Tetragonal SrZrCu4Si4 from first principles

SrZrCu4Si4 was built from SrZrPd4Ga4 (P4mm; itself made from LaPd2Ga2 by substitution) by replacing Ga by Si, then replacing Pd by Cu.

PBE: plane-wave DFT (VASP), gave the structure
SevenNet-l3i5: machine-learned potential, relaxed for itself

Computing times, on virtual CPUs of a shared server
Method | k-points | One run
PBE (VASP) | 7×7×3 | 2.1 min on 1 CPU
r2SCAN (VASP) | 7×7×3 | 3.8 min on 2 CPUs
SevenNet-l3i5 | n/a | under 1 s on 1 CPU
One run is the wall time to compute the 10-atom cell from scratch, at fixed geometry with those k-points, plus any analysis of its bands, orbitals and charges, which differs between methods.

The density of states is a broadened average over interpolated bands, and can be 20% or more from the value at the Fermi level itself.

data_SrZrCu4Si4
_symmetry_space_group_name_H-M 'P4mm'
_symmetry_Int_Tables_number 99
_cell_length_a 3.98
_cell_length_b 3.98
_cell_length_c 10.115
_cell_angle_alpha 90
_cell_angle_beta 90
_cell_angle_gamma 90
loop_
_atom_site_label
_atom_site_fract_x
_atom_site_fract_y
_atom_site_fract_z
Si1 0 0.5 0.4874
Si2 0 0 0.88
Si3 0.5 0.5 0.1395
Sr1 0.5 0.5 0.7478
Zr1 0 0 0.2429
Cu1 0 0.5 0.0116
Cu2 0 0 0.6299
Cu3 0.5 0.5 0.3618

Property | PBE | SevenNet-l3i5
Formation energy (eV/atom) | −0.335 | −0.353
Volume per atom (Å³) | 16.03 | 15.91
Density of states at E_F (states/eV per atom) | 0.29 | n/a

It has no band gap in PBE, and the states at the Fermi level are mainly Cu d, Zr d and Si p.

At 0 K, SevenNet-l3i5 finds it unstable, with imaginary vibration at the zone centre (down to 63i cm⁻¹).